Relaxed structures: Ba2Zr2SSe5

In Ba2Zr2SSe5, every Ba atom was replaced by Ca, Sr or Pb. Each began in the structure of Ba2Zr2SSe5, and the atoms and the lattice relaxed within its symmetry.

Pb2Zr2SSe5 (Amm2), held on the lattice of Ba2Zr2SSe5, relaxed in PBE (VASP):
{"group": "Amm2", "cell": {"a": 6.408, "b": 7.218, "c": 12.409}, "sites": [["Pb", "2a", 0, 0, 0.2792], ["Pb", "2b", 0.5, 0, 0.6043], ["S", "2a", 0, 0, 0.8567], ["Se", "2b", 0.5, 0, 0.1854], ["Se", "4d", 0, 0.2394, 0.6089], ["Se", "4e", 0.5, 0.2427, 0.4211], ["Zr", "4c", 0.2483, 0, 0.0072]]}
